Relaxed structures: Mg2Rh

Films of Mg2Rh were cut with (001), (010) or (110) faces. Each has the bulk's composition, and bare surfaces. Indices refer to the conventional cell of the ordered crystal (Cmcm). The in-plane lattice was held at the bulk's, and all atoms relaxed.

The (001) surface of Mg2Rh (Cmcm), 13.4 Å film, relaxed in r2SCAN:
18
Lattice="6.9881 -0.0193 0 -0.7274 3.1238 0 0 0 24.1888" pbc="T T F"
Mg 3.306 2.416 5.685
Mg 0.589 0.137 6.595
Rh 5.199 1.211 6.892
Mg 3.02 0.703 8.289
Rh 0.664 1.801 8.749
Mg 5.14 2.844 8.963
Mg 0.811 0.189 10.938
Mg 2.846 2.309 10.883
Rh 5.277 1.229 11.146
Rh 0.984 1.876 13.043
Mg 3.414 0.795 13.306
Mg 5.45 2.916 13.251
Mg 1.12 0.261 15.226
Rh 5.596 1.303 15.44
Mg 3.24 2.401 15.9
Rh 1.062 1.894 17.297
Mg 5.672 2.967 17.594
Mg 2.955 0.688 18.504

The (001) surface of Mg2Rh (Cmcm), 13.4 Å film, relaxed in PBEsol:
18
Lattice="7.0003 -0.0001 0 -0.7203 3.0929 0 0 0 24.1888" pbc="T T F"
Mg 3.345 2.409 5.641
Mg 0.584 0.136 6.578
Rh 5.212 1.214 6.9
Mg 3.011 0.701 8.257
Rh 0.652 1.782 8.741
Mg 5.141 2.828 8.974
Mg 0.794 0.185 10.93
Mg 2.84 2.292 10.876
Rh 5.275 1.228 11.162
Rh 1.005 1.864 13.026
Mg 3.441 0.801 13.313
Mg 5.486 2.908 13.259
Mg 1.139 0.265 15.214
Rh 5.628 1.311 15.448
Mg 3.27 2.392 15.932
Rh 1.068 1.879 17.288
Mg 5.696 2.957 17.61
Mg 2.935 0.684 18.548

The (010) surface of Mg2Rh (Cmcm), 13.6 Å film, relaxed in r2SCAN:
12
Lattice="4.4833 0 0 0 3.2074 0 0 0 24.9381" pbc="T T F"
Mg 1.121 0 6.455
Rh 3.362 1.604 7.166
Mg 1.121 1.604 8.905
Mg 3.362 0 9.222
Rh 1.121 0 11.046
Mg 3.362 1.604 11.637
Mg 1.121 1.604 13.301
Rh 3.362 0 13.892
Mg 1.121 0 15.716
Mg 3.362 1.604 16.033
Rh 1.121 1.604 17.772
Mg 3.362 0 18.483

The (010) surface of Mg2Rh (Cmcm), 13.6 Å film, relaxed in PBEsol:
12
Lattice="4.4755 0 0 0 3.1757 0 0 0 24.9381" pbc="T T F"
Mg 1.119 0 6.406
Rh 3.357 1.588 7.159
Mg 1.119 1.588 8.862
Mg 3.357 0 9.236
Rh 1.119 0 11.023
Mg 3.357 1.588 11.649
Mg 1.119 1.588 13.289
Rh 3.357 0 13.915
Mg 1.119 0 15.702
Mg 3.357 1.588 16.076
Rh 1.119 1.588 17.779
Mg 3.357 0 18.532

The (110) surface of Mg2Rh (Cmcm), 12.4 Å film, relaxed in r2SCAN:
24
Lattice="4.4833 0 0 0 6.9881 0 0 0 24.7382" pbc="T T F"
Mg 1.121 2.828 6.731
Rh 3.362 1.036 6.869
Mg 3.362 5.409 7.506
Mg 1.121 0.104 7.937
Mg 3.362 2.839 8.549
Rh 1.121 4.539 8.851
Rh 3.362 0.305 9.557
Mg 1.121 2.147 9.992
Mg 3.362 4.758 10.654
Mg 1.121 6.4 11.009
Mg 3.362 1.969 11.612
Rh 1.121 3.848 12.03
Rh 3.362 6.534 12.708
Mg 1.121 1.424 13.127
Mg 3.362 3.981 13.73
Mg 1.121 5.624 14.085
Mg 3.362 1.246 14.746
Rh 1.121 3.088 15.181
Rh 3.362 5.842 15.887
Mg 1.121 0.554 16.189
Mg 3.362 3.29 16.802
Mg 1.121 4.972 17.232
Rh 1.121 2.357 17.869
Mg 3.362 0.566 18.007

The (110) surface of Mg2Rh (Cmcm), 12.4 Å film, relaxed in PBEsol:
24
Lattice="4.4755 0 0 0 7.0003 0 0 0 24.7382" pbc="T T F"
Mg 1.119 2.799 6.76
Rh 3.357 1.032 6.955
Mg 3.357 5.406 7.522
Mg 1.119 0.06 7.952
Mg 3.357 2.871 8.595
Rh 1.119 4.523 8.895
Rh 3.357 0.308 9.583
Mg 1.119 2.103 9.988
Mg 3.357 4.781 10.677
Mg 1.119 6.394 11.021
Mg 3.357 1.993 11.619
Rh 1.119 3.83 12.016
Rh 3.357 6.57 12.722
Mg 1.119 1.406 13.119
Mg 3.357 4.005 13.718
Mg 1.119 5.618 14.061
Mg 3.357 1.296 14.751
Rh 1.119 3.091 15.155
Rh 3.357 5.877 15.843
Mg 1.119 0.528 16.143
Mg 3.357 3.339 16.786
Mg 1.119 4.994 17.216
Rh 1.119 2.367 17.783
Mg 3.357 0.6 17.978
